Crystal record: Nb2Pd3Ag (P4mm)

This crystal was modelled from Hf2Pd3Ag (P4mm) by replacing Hf by Nb.

Method
The geometry is from r2SCAN (VASP, 450 eV cutoff) under symmetry constraints. Single-point runs followed with the hybrid HSE06 (VASP). Values from PBEsol (VASP) and the machine-learned potential SevenNet-0 follow a separate relaxation.

Computing times, on virtual CPUs of a shared Intel Xeon server
Method | k-points | One run
r2SCAN (VASP) | 11×11×4 | 4.5 min on 1 CPU
PBEsol (VASP) | 11×11×4 | 1.7 min on 1 CPU
LAK (VASP) | 11×11×4 | 5.7 min on 1 CPU
rMS-RPBEl (VASP) | 11×11×4 | 3.8 min on 1 CPU
HSE06 (VASP) | 10×10×4 | 26 min on 16 CPUs
HSE03 (VASP) | 10×10×4 | 31 min on 16 CPUs
SevenNet-0 | n/a | under 1 s on 1 CPU
One run is the wall time to compute the 6-atom cell from scratch, at fixed geometry with those k-points, plus any analysis of its bands, orbitals and charges, which differs between methods. HSE06 (VASP) takes its exact exchange from every second k-point along each axis. HSE03 (VASP) takes its exact exchange from every second k-point along each axis.

A machine-learned potential finds that this structure, once disturbed, distorts and gains at least 18 meV per atom. HSE06 tends to make a metal's bands too wide and its moments too large, so a GGA is often nearer to measurement. The density of states is a broadened average over interpolated bands, and can be 20% or more from the value at the Fermi level itself.

Properties
Method | Formation energy (eV/atom) | Volume per atom (Å³) | Density of states at E_F (states/eV per atom) | Highest phonon at Γ (cm⁻¹)
r2SCAN | −0.204 | 16.24 | 0.64 | n/a
HSE06 | n/a | n/a | 0.36 | n/a
PBEsol | −0.223 | 15.84 | 0.70 | 226
SevenNet-0 | −0.202 | 16.67 | n/a | 192

It has no band gap in r2SCAN, and the states at the Fermi level are mainly Nb d and Pd d. It has none in HSE06 or HSE03 either.

Stability
At 0 K, r2SCAN finds it unstable against strain.

Structure
The crystal is tetragonal (P4mm). Its primitive cell in POSCAR format:
Nb2Pd3Ag
1.0
3.3785 0 0
0 3.3785 0
0 0 8.538
Pd Ag Nb
3 1 2
Direct
0 0 0.3231
0 0 0.6487
0.5 0.5 0.1523
0.5 0.5 0.8151
0 0 0.9964
0.5 0.5 0.4812